Relaxed structures: HfZr2TiN4

In HfZr2TiN4, every Hf atom was replaced by Nb, Mo or Ta. Each began in the structure of HfZr2TiN4, and the atoms and the lattice relaxed within its symmetry.

NbZr2TiN4 (Pmm2), relaxed in PBEsol:
{"group": "Pmm2", "cell": {"a": 3.127, "b": 4.445, "c": 6.259}, "sites": [["N", "1a", 0, 0, 0.5044], ["N", "1a", 0, 0, 0.9988], ["N", "1d", 0.5, 0.5, 0.2607], ["N", "1d", 0.5, 0.5, 0.7352], ["Nb", "1c", 0.5, 0, 0.7458], ["Ti", "1b", 0, 0.5, 0.5044], ["Zr", "1b", 0, 0.5, 0.9936], ["Zr", "1c", 0.5, 0, 0.2572]]}

MoZr2TiN4 (Pmm2), unstable to distortion according to a learned potential, relaxed in PBEsol:
{"group": "Pmm2", "cell": {"a": 3.102, "b": 4.43, "c": 6.219}, "sites": [["Mo", "1c", 0.5, 0, 0.7546], ["N", "1a", 0, 0, 0.0023], ["N", "1a", 0, 0, 0.5088], ["N", "1d", 0.5, 0.5, 0.2579], ["N", "1d", 0.5, 0.5, 0.7273], ["Ti", "1b", 0, 0.5, 0.5031], ["Zr", "1b", 0, 0.5, 0.9867], ["Zr", "1c", 0.5, 0, 0.2593]]}

TaZr2TiN4 (Pmm2), relaxed in PBEsol:
{"group": "Pmm2", "cell": {"a": 3.124, "b": 4.44, "c": 6.254}, "sites": [["N", "1a", 0, 0, 0.5091], ["N", "1a", 0, 0, 0.9932], ["N", "1d", 0.5, 0.5, 0.2618], ["N", "1d", 0.5, 0.5, 0.736], ["Ta", "1c", 0.5, 0, 0.7458], ["Ti", "1b", 0, 0.5, 0.5001], ["Zr", "1b", 0, 0.5, 0.9974], ["Zr", "1c", 0.5, 0, 0.2566]]}

NbZr2TiN4 (Pmm2), held on the lattice of HfZr2TiN4, relaxed in r2SCAN:
{"group": "Pmm2", "cell": {"a": 3.176, "b": 4.503, "c": 6.359}, "sites": [["N", "1a", 0, 0, 0.0006], ["N", "1a", 0, 0, 0.5022], ["N", "1d", 0.5, 0.5, 0.2589], ["N", "1d", 0.5, 0.5, 0.736], ["Nb", "1c", 0.5, 0, 0.7438], ["Ti", "1b", 0, 0.5, 0.5083], ["Zr", "1b", 0, 0.5, 0.9913], ["Zr", "1c", 0.5, 0, 0.2588]]}

NbZr2TiN4 (Pmm2), held on the lattice of HfZr2TiN4, relaxed in PBEsol:
{"group": "Pmm2", "cell": {"a": 3.154, "b": 4.472, "c": 6.316}, "sites": [["N", "1a", 0, 0, 0.5041], ["N", "1a", 0, 0, 0.9989], ["N", "1d", 0.5, 0.5, 0.26], ["N", "1d", 0.5, 0.5, 0.7357], ["Nb", "1c", 0.5, 0, 0.745], ["Ti", "1b", 0, 0.5, 0.5055], ["Zr", "1b", 0, 0.5, 0.993], ["Zr", "1c", 0.5, 0, 0.2578]]}
